Trigonal Ga6AsP2Sb3 from first principles

Ga6AsP2Sb3 was derived from Ga2AsSb (P3m1; itself made from GaAs by substitution) by replacing 66.7% of the As by P in an ordered pattern.

Method
Structure relaxed by PBE in our DFT code. Relaxed separately: the machine-learned potential MACE-MPA-0.

Computing times, on virtual CPUs of a shared Intel Xeon (Granite Rapids) server
Method | k-points | One run
PBE (our DFT code) | 5×5×5 | 2.6 min on 1 CPU
r2SCAN (VASP) | 5×5×5 | not given
MACE-MPA-0 | n/a | under 1 s on 1 CPU
One run is the wall time to compute the 12-atom cell from scratch, at fixed geometry with those k-points, plus any analysis of its bands, orbitals and charges, which differs between methods.

The density of states is a broadened average over interpolated bands, and can be 20% or more from the value at the Fermi level itself. The formation energy's elemental references include orthorhombic P.

Structure
data_Ga6AsP2Sb3
_symmetry_space_group_name_H-M 'P31m'
_symmetry_Int_Tables_number 157
_cell_length_a 7.207
_cell_length_b 7.207
_cell_length_c 6.875
_cell_angle_alpha 90
_cell_angle_beta 90
_cell_angle_gamma 120
loop_
_atom_site_label
_atom_site_fract_x
_atom_site_fract_y
_atom_site_fract_z
Ga1 0.3333 0.6667 0.0257
Ga2 0 0 0.0112
Ga3 0 0.3432 0.4807
P1 0.3333 0.6667 0.3744
As1 0 0 0.3737
Sb1 0 0.3368 0.8723

Properties
Property | Method and value
Formation energy (eV/atom) | PBE gives −0.208, MACE-MPA-0 gives −0.228
Volume per atom (Å³) | PBE gives 25.77, MACE-MPA-0 gives 25.88
Bulk modulus (GPa) | MACE-MPA-0 gives 58
Density of states within 0.4 eV of E_F (states/eV per atom) | PBE gives 0.07

It has no band gap in PBE, and the states at the Fermi level are mainly Sb p and Ga p.

Stability
At 0 K, MACE-MPA-0 finds no imaginary vibration in a supercell of 24 atoms.